Computed properties of PdIn2Zn (Pmm2)

This crystal was derived from PdCd2Zn (Pmm2; itself made from AuCd by substitution) by replacing Cd by In.

Structure relaxed by PBEsol in the program Quantum ESPRESSO. Relaxed separately: the machine-learned potential MACE-MPA-0 and revPBE (GPAW).

Computing times, on virtual CPUs of a shared server
Method | k-points | One run
PBEsol (Quantum ESPRESSO) | 12×8×7 | 2 min on 6 CPUs
revPBE (GPAW) | 12×8×7 | not given
r2SCAN (VASP) | 12×8×7 | not given
MACE-MPA-0 | n/a | under 1 s on 1 CPU
One run is the wall time to compute the 4-atom cell from scratch, at fixed geometry with those k-points, plus any analysis of its bands, orbitals and charges, which differs between methods.

A machine-learned potential finds that this structure, once disturbed, distorts and gains at least 68 meV per atom. The density of states is a broadened average over interpolated bands, and can be 20% or more from the value at the Fermi level itself. The Fermi velocity is from interpolated bands, which at times puts it 10 to 20% too low.

The crystal is orthorhombic, Pmm2 (No. 25), with a = 3.267 Å, b = 4.357 Å, c = 5.144 Å. Its sites are Zn 1d (1/2, 1/2, 0.155); Pd 1c (1/2, 0, 0.853); In 1b (0, 1/2, 0.690), 1a (0, 0, 0.302).

Formation energy (eV/atom): PBEsol gives −0.188, MACE-MPA-0 gives −0.186, revPBE gives −0.165
Volume per atom (Å³): PBEsol gives 18.31, MACE-MPA-0 gives 19.30, revPBE gives 20.12
Density of states at E_F (states/eV per atom): PBEsol gives 0.30, revPBE gives 0.34
Mean Fermi velocity (10⁵ m/s): PBEsol gives 8.7, revPBE gives 8.5

It has no band gap in PBEsol.

At 0 K, MACE-MPA-0 finds it unstable against strain.